Relaxed structures: TiFeS2

Films of TiFeS2 with (10-10) faces were cut to different thicknesses. Each has the bulk's composition, and bare surfaces. The in-plane lattice was held at the bulk's, and all atoms relaxed.

TiFeS2 (P-3m1), spin-polarized, relaxed in PBE (Quantum ESPRESSO):
{"group": "P-3m1", "cell": {"a": 3.352, "c": 5.971}, "sites": [["Fe", "1a", 0, 0, 0], ["S", "2d", "1/3", "2/3", 0.2439], ["Ti", "1b", 0, 0, 0.5]]}

The (10-10) surface of TiFeS2 (P-3m1), 5.8 Å film, spin-polarized, relaxed in PBE (Quantum ESPRESSO):
8
Lattice="3.352 0 0 0 5.9719 0 0 0 17.837" pbc="T T F"
S 0 1.364 6.528
Ti 1.676 2.748 7.614
Fe 1.676 0.113 7.777
S 0 4.469 8.172
S 1.676 1.503 9.665
Fe 0 5.859 10.06
Ti 0 3.224 10.222
S 1.676 4.608 11.309

The (10-10) surface of TiFeS2 (P-3m1), 8.7 Å film, spin-polarized, relaxed in PBE (Quantum ESPRESSO):
12
Lattice="3.352 0 0 0 5.9719 0 0 0 20.7391" pbc="T T F"
S 0 1.37 6.488
Ti 1.676 2.745 7.609
Fe 1.676 0.082 7.716
S 0 4.438 8.268
S 1.676 1.42 9.532
Fe 0 0 10.37
Ti 0 2.986 10.37
S 1.676 4.552 11.207
S 0 1.534 12.472
Fe 1.676 5.89 13.023
Ti 1.676 3.227 13.13
S 0 4.602 14.251

The (10-10) surface of TiFeS2 (P-3m1), 11.6 Å film, spin-polarized, relaxed in PBE (Quantum ESPRESSO):
16
Lattice="3.352 0 0 0 5.9719 0 0 0 23.6413" pbc="T T F"
S 0 1.333 6.507
Ti 1.676 2.736 7.572
Fe 1.676 5.951 7.793
S 0 4.394 8.27
S 1.676 1.43 9.498
Fe 0 5.858 10.146
Ti 0 2.962 10.414
S 1.676 4.539 11.296
S 0 1.432 12.345
Ti 1.676 3.01 13.228
Fe 1.676 0.114 13.496
S 0 4.542 14.143
S 1.676 1.578 15.371
Fe 0 0.02 15.848
Ti 0 3.236 16.07
S 1.676 4.639 17.135
